Relaxed structures: LaAlO3

In LaAlO3, every Al atom was replaced by Sc, Ti or Fe. Each began in the structure of LaAlO3, and the atoms and the lattice relaxed within its symmetry.

LaAlO3 (Pm-3m), unstable to distortion according to a learned potential, relaxed in LDA+U (GPAW):
{"group": "Pm-3m", "cell": {"a": 3.748}, "sites": [["Al", "1a", 0, 0, 0], ["La", "1b", 0.5, 0.5, 0.5], ["O", "3d", 0, 0, 0.5]]}

LaScO3 (Pm-3m), unstable to distortion according to a learned potential, relaxed in LDA+U (GPAW):
{"group": "Pm-3m", "cell": {"a": 3.985}, "sites": [["La", "1b", 0.5, 0.5, 0.5], ["O", "3d", 0, 0, 0.5], ["Sc", "1a", 0, 0, 0]]}

LaScO3 (Pm-3m), unstable to distortion according to a learned potential, relaxed in LDA (CP2K):
{"group": "Pm-3m", "cell": {"a": 3.995}, "sites": [["La", "1b", 0.5, 0.5, 0.5], ["O", "3d", 0, 0, 0.5], ["Sc", "1a", 0, 0, 0]]}

LaTiO3 (Pm-3m), unstable to distortion according to a learned potential, relaxed in LDA+U (GPAW):
{"group": "Pm-3m", "cell": {"a": 3.879}, "sites": [["La", "1b", 0.5, 0.5, 0.5], ["O", "3d", 0, 0, 0.5], ["Ti", "1a", 0, 0, 0]]}

LaFeO3 (Pm-3m), held on the lattice of LaAlO3, spin-polarized, relaxed in PBEsol (VASP):
{"group": "Pm-3m", "cell": {"a": 3.771}, "sites": [["Fe", "1a", 0, 0, 0], ["La", "1b", 0.5, 0.5, 0.5], ["O", "3d", 0, 0, 0.5]]}

LaFeO3 (Pm-3m), held on the lattice of LaAlO3, spin-polarized, relaxed in LDA (CP2K):
{"group": "Pm-3m", "cell": {"a": 3.745}, "sites": [["Fe", "1a", 0, 0, 0], ["La", "1b", 0.5, 0.5, 0.5], ["O", "3d", 0, 0, 0.5]]}
